Relaxed structures: La3PdAl3Si2

One point defect at a time was put into La3PdAl3Si2: Si-on-Al antisite; Al-on-Si antisite; N interstitial. The perfect cell has 27 atoms. Its lattice was held, and the atoms relaxed.

La3PdAl3Si2 (P31m), relaxed in r2SCAN:
{"group": "P31m", "cell": {"a": 7.217, "c": 4.452}, "sites": [["Al", "3c", 0, 0.7734, 0.4999], ["La", "3c", 0, 0.4151, 0.0001], ["Pd", "1a", 0, 0, 0.9997], ["Si", "2b", "1/3", "2/3", 0.5001]]}

La3PdAl3Si2 (P31m), relaxed in PBEsol:
{"group": "P31m", "cell": {"a": 7.125, "c": 4.401}, "sites": [["Al", "3c", 0, 0.2304, 0.5001], ["La", "3c", 0, 0.584, 0.9999], ["Pd", "1a", 0, 0, 0.0004], ["Si", "2b", "1/3", "2/3", 0.4999]]}

La3PdAl3Si2 (P31m), relaxed in r2SCAN+SOC:
{"group": "P31m", "cell": {"a": 7.218, "c": 4.45}, "sites": [["Al", "3c", 0, 0.7733, 0.4999], ["La", "3c", 0, 0.415, 0.0001], ["Pd", "1a", 0, 0, 0.9998], ["Si", "2b", "1/3", "2/3", 0.5001]]}

A neutral Si-on-Al antisite in La3PdAl3Si2 (P31m), 27-atom cell, relaxed in r2SCAN:
27
Lattice="7.2173 0 4.452 -3.6086 6.2503 4.452 -3.6086 -6.2503 4.452" pbc="T T T"
Al 0.804 -1.493 2.237
Al -1.588 0 2.19
Al 0.804 1.493 2.237
La 3.02 0 4.346
La -1.555 -2.551 4.413
La -1.555 2.551 4.413
Pd 0.016 0 4.466
Si 3.617 -2.072 6.621
Si 3.617 2.072 6.621
Si -0.252 -3.904 6.733
Si -3.647 -2.06 6.688
Al 0.752 -1.415 6.673
Al -1.728 0 6.676
Al 0.752 1.415 6.673
Si -3.647 2.06 6.688
Si -0.252 3.904 6.733
La 2.09 -3.719 8.799
Pd 0.135 0 8.836
La 2.09 3.719 8.799
La 3.02 0 8.851
Pd -7.023 0 8.958
La -1.582 -2.477 9.054
La -4.138 0 9.068
La -1.582 2.477 9.054
Al 0.919 -1.473 11.111
Al 0.919 1.473 11.111
Si -1.223 0 11.16

A neutral Si-on-Al antisite in La3PdAl3Si2 (P31m), 27-atom cell, relaxed in PBEsol:
27
Lattice="7.1251 0 4.4007 -3.5626 6.1706 4.4007 -3.5626 -6.1706 4.4007" pbc="T T T"
Al 0.806 -1.469 2.211
Al -1.612 0 2.183
Al 0.806 1.469 2.211
La 2.994 0 4.315
La -1.525 -2.536 4.371
Pd 0.017 0 4.404
La -1.525 2.536 4.371
Si -0.184 -3.919 6.641
Si -3.586 -2.049 6.608
Si 3.565 -2.043 6.561
Al 0.786 -1.412 6.596
Al -1.681 0 6.588
Al 0.786 1.412 6.596
Si -3.586 2.049 6.608
Si 3.565 2.043 6.561
Si -0.184 3.919 6.641
La 2.063 -3.654 8.722
La 2.063 3.654 8.722
Pd -6.988 0 8.838
Pd 0.088 0 8.757
La 2.981 0 8.774
La -1.548 -2.476 8.914
La -4.09 0 8.918
La -1.548 2.476 8.914
Al 0.877 -1.453 10.99
Si -1.345 0 11.026
Al 0.877 1.453 10.99

A neutral Al-on-Si antisite in La3PdAl3Si2 (P31m), 27-atom cell, relaxed in r2SCAN:
{"group": "R3", "cell": {"a": 12.501, "c": 13.356}, "sites": [["Al", "3a", 0, 0, 0.1665], ["Al", "9b", 0.0689, 0.8119, 0.5003], ["Al", "9b", 0.0748, 0.5894, 0.4993], ["Al", "9b", 0.0782, 0.5884, 0.8336], ["La", "9b", 0.1929, 0.4706, 0.333], ["La", "9b", 0.1942, 0.4707, 0.0042], ["La", "9b", 0.195, 0.4704, 0.6628], ["Pd", "9b", 0.0002, 0.6677, 0.6668], ["Si", "3a", 0, 0, 0.5016], ["Si", "3a", 0, 0, 0.8316], ["Si", "9b", 0.0079, 0.338, 0.8334]]}

A neutral Al-on-Si antisite in La3PdAl3Si2 (P31m), 27-atom cell, relaxed in PBEsol:
{"group": "R3", "cell": {"a": 12.341, "c": 13.202}, "sites": [["Al", "3a", 0, 0, 0.4998], ["Al", "9b", 0.0747, 0.8187, 0.8328], ["Al", "9b", 0.0766, 0.8213, 0.1668], ["Al", "9b", 0.0767, 0.5886, 0.1669], ["La", "9b", 0.1933, 0.4702, 0.3353], ["La", "9b", 0.1933, 0.4698, 0.9982], ["La", "9b", 0.1942, 0.4725, 0.6666], ["Pd", "9b", 0.0003, 0.6681, 0], ["Si", "3a", 0, 0, 0.167], ["Si", "3a", 0, 0, 0.8332], ["Si", "9b", 0.0016, 0.3343, 0.1667]]}

A neutral N interstitial in La3PdAl3Si2 (P31m), 27-atom cell, relaxed in r2SCAN:
28
Lattice="7.2173 0 4.452 -3.6086 6.2503 4.452 -3.6086 -6.2503 4.452" pbc="T T T"
Al 0.804 -1.467 2.231
Al 0.837 1.299 2.174
Al -1.69 -0.048 2.27
La 3.048 -0.055 4.427
Pd 0.093 -0.023 4.439
La -1.53 2.516 4.516
Pd -3.597 6.176 4.483
La -1.554 -2.567 4.613
Si -0.056 -4.373 6.585
Si -3.854 -2.458 6.646
Si 0.098 4.126 6.623
Si 3.621 -2.054 6.724
Al 1.047 -1.323 6.698
N -2.632 -1.219 6.673
Al -1.391 0.121 6.707
Al 0.971 1.476 6.658
Si 3.625 2.04 6.671
Si -3.642 2.235 6.739
La -1.516 -2.597 8.71
La -4.137 -0.132 8.699
La 2.053 -3.79 8.792
Pd 0.104 0.014 8.874
La -1.476 2.602 8.924
La 2.11 3.632 8.906
La 3.112 -0.065 9.096
Al -1.637 -0.094 11.035
Al 0.804 -1.507 11.104
Al 0.839 1.35 11.163

A neutral N interstitial in La3PdAl3Si2 (P31m), 27-atom cell, relaxed in PBEsol:
28
Lattice="7.1251 0 4.4007 -3.5626 6.1706 4.4007 -3.5626 -6.1706 4.4007" pbc="T T T"
Al 0.847 1.299 2.146
Al 0.838 -1.46 2.2
Al -1.667 -0.057 2.24
La 3.022 -0.061 4.382
Pd 0.101 -0.015 4.387
Pd -3.544 6.099 4.413
La -1.524 2.482 4.458
La -1.532 -2.528 4.563
Si -0.043 -4.287 6.513
Si 0.068 4.077 6.546
Si -3.824 -2.443 6.565
Al 1.007 -1.362 6.619
N -2.604 -1.204 6.6
Al -1.404 0.173 6.635
Al 0.959 1.468 6.575
Si 3.573 2.007 6.594
Si 3.596 -2.064 6.651
Si -3.592 2.185 6.663
La -1.511 -2.564 8.614
La -4.075 -0.131 8.604
La 2.014 -3.745 8.697
Pd 0.11 0.02 8.785
La -1.458 2.576 8.82
La 2.083 3.578 8.798
La 3.079 -0.077 8.982
Al -1.629 -0.083 10.913
Al 0.786 -1.504 10.972
Al 0.848 1.388 11.038

A neutral N interstitial in La3PdAl3Si2 (P31m), 27-atom cell, relaxed in r2SCAN+SOC:
28
Lattice="7.2185 0 4.4498 -3.6092 6.2514 4.4498 -3.6092 -6.2514 4.4498" pbc="T T T"
Al 0.802 -1.467 2.23
Al 0.837 1.3 2.173
Al -1.69 -0.048 2.269
La 3.049 -0.055 4.425
Pd 0.093 -0.023 4.437
La -1.53 2.517 4.514
Pd -3.597 6.176 4.479
La -1.554 -2.568 4.61
Si -0.055 -4.372 6.583
Si -3.855 -2.458 6.642
Si 0.098 4.126 6.619
Si 3.621 -2.053 6.721
Al 1.047 -1.324 6.694
N -2.633 -1.219 6.67
Al -1.392 0.122 6.703
Al 0.971 1.476 6.654
Si 3.625 2.041 6.668
Si -3.642 2.235 6.736
La -1.516 -2.597 8.706
La -4.137 -0.132 8.694
La 2.054 -3.79 8.787
Pd 0.104 0.014 8.87
La -1.476 2.602 8.919
La 2.11 3.633 8.902
La 3.112 -0.065 9.09
Al -1.637 -0.094 11.029
Al 0.805 -1.509 11.099
Al 0.839 1.349 11.158
